Relaxed structures: Hg3S2Se

Superlattices of Hg3S2Se and Cd3S2Se were built with (001) interfaces. Each has n planes of Hg and then n of Cd, and n was varied. Indices refer to the conventional cell of the ordered crystal (Cc). On the cubic axes of the simpler crystal in which S and Se aren't told apart, (001) is of the type {111}. Each stands free: its atoms and lattice relaxed, so the two kinds of layer share one in-plane lattice. The two pure crystals are given unstrained, in the same structure.

Hg3S2Se (Cc), relaxed in r2SCAN (VASP):
{"group": "Cc", "cell": {"a": 7.373, "b": 12.783, "c": 7.369, "beta": 109.42}, "sites": [["Hg", "4a", 0.0001, 0.0825, 0.9988], ["Hg", "4a", 0.0126, 0.244, 0.5014], ["Hg", "4a", 0.0142, 0.4099, 0.0125], ["S", "4a", 0.3833, 0.253, 0.63], ["S", "4a", 0.384, 0.4172, 0.1287], ["Se", "4a", 0.3844, 0.0845, 0.1285]]}

Hg3S2Se (Cc), relaxed in r2SCAN+rVV10 (VASP):
{"group": "Cc", "cell": {"a": 7.338, "b": 12.72, "c": 7.335, "beta": 109.44}, "sites": [["Hg", "4a", 0.0001, 0.0822, 0.9987], ["Hg", "4a", 0.013, 0.2439, 0.5015], ["Hg", "4a", 0.0139, 0.4094, 0.0125], ["S", "4a", 0.3834, 0.2533, 0.6302], ["S", "4a", 0.3838, 0.4172, 0.1287], ["Se", "4a", 0.3845, 0.0844, 0.1282]]}

Cd3Hg3S4Se2 (P1), 1 + 1 superlattice, relaxed in PBEsol (VASP) (doubtful: two programs disagree under PBEsol):
12
Lattice="1.2091 -2.0956 -6.8496 3.6393 -6.3109 0.0005 -7.2911 -0.0005 0.0002" pbc="T T T"
Cd -1.545 -7.876 -6.843
Cd -1.417 -3.72 -6.836
Cd 2.088 -5.889 -6.748
S 3.362 -7.933 -5.983
S -0.317 -5.838 -5.976
Se -3.915 -3.716 -5.995
Hg -0.333 -5.892 -3.417
Hg -3.843 -3.703 -3.351
Hg -0.299 -1.57 -3.43
S -2.72 -5.835 -2.529
Se 0.925 -3.738 -2.53
S -2.683 -1.599 -2.525

Cd3Hg3S4Se2 (P1), 1 + 1 superlattice, relaxed in r2SCAN+rVV10 (VASP):
12
Lattice="1.2145 -2.1073 -6.8727 3.6537 -6.3363 -0.0029 -7.3166 0.0016 0.0009" pbc="T T T"
Cd -1.547 -7.91 -6.868
Cd -1.42 -3.737 -6.857
Cd 2.097 -5.913 -6.77
S 3.376 -7.967 -6.009
S -0.317 -5.864 -5.999
Se -3.927 -3.731 -6.019
Hg -0.338 -5.919 -3.429
Hg -3.853 -3.711 -3.366
Hg -0.293 -1.584 -3.445
S -2.732 -5.857 -2.539
Se 0.93 -3.757 -2.539
S -2.689 -1.603 -2.532

Cd3Hg3S4Se2 (P1), 2 + 2 superlattice, relaxed in r2SCAN (VASP):
24
Lattice="3.6688 -6.3617 -0.0021 -3.6777 -6.36 -0.0009 -1.2292 2.1321 -13.8225" pbc="T T T"
Hg -0.353 -1.683 -13.758
Se -2.722 -5.867 -12.925
S 0.944 -3.745 -12.94
S -2.773 -1.64 -12.926
Hg 0.921 -3.698 -10.377
Hg -2.784 -1.695 -10.353
Hg -2.651 -5.844 -10.256
Se 2.147 -5.882 -9.458
S -1.518 -7.999 -9.448
S -1.478 -3.722 -9.443
Cd -1.549 -7.944 -6.895
Cd -1.424 -3.746 -6.886
Cd 2.111 -5.933 -6.81
Se -0.271 -10.107 -6.032
S -0.314 -5.885 -6.018
S -0.276 -1.632 -6.019
Cd -0.328 -5.944 -3.456
Cd -0.305 -1.579 -3.461
Cd -0.208 -10.102 -3.381
S 0.963 -7.978 -2.595
S -2.733 -5.882 -2.6
Se 0.93 -3.766 -2.603
Hg 1.016 -7.99 -0.011
Hg -2.761 -5.845 -0.023

Cd3Hg3S4Se2 (P1), 2 + 2 superlattice, relaxed in PBEsol (VASP):
24
Lattice="3.6382 -6.3084 0 -3.6506 -6.3087 0 -1.2212 2.1176 -13.7151" pbc="T T T"
Hg -0.35 -1.667 -13.652
Se -2.705 -5.814 -12.822
S 0.933 -3.712 -12.833
S -2.751 -1.624 -12.824
Hg 0.909 -3.661 -10.288
Hg -2.761 -1.68 -10.271
Hg -2.634 -5.797 -10.174
S -1.507 -7.931 -9.375
Se 2.127 -5.83 -9.383
S -1.47 -3.691 -9.371
Cd -1.542 -7.876 -6.841
Cd 2.09 -5.885 -6.753
Cd -1.415 -3.715 -6.833
Se -0.273 -10.023 -5.985
S -0.315 -5.836 -5.971
S -0.275 -1.619 -5.974
Cd -0.206 -10.016 -3.355
Cd -0.329 -5.896 -3.43
Cd -0.305 -1.562 -3.437
S 0.953 -7.911 -2.569
S -2.714 -5.833 -2.575
Se 0.922 -3.734 -2.583
Hg 1.008 -7.926 -0.008
Hg -2.746 -5.792 -0.021

Cd3S2Se (Cc), relaxed in r2SCAN+rVV10 (VASP):
{"group": "Cc", "cell": {"a": 7.276, "b": 12.607, "c": 7.274, "beta": 109.44}, "sites": [["Cd", "4a", 0.0127, 0.244, 0.5006], ["Cd", "4a", 0.0151, 0.4108, 0.0125], ["Cd", "4a", 0.4992, 0.4173, 0.4995], ["S", "4a", 0.3833, 0.2526, 0.6297], ["S", "4a", 0.3845, 0.4171, 0.1291], ["Se", "4a", 0.384, 0.0849, 0.1285]]}
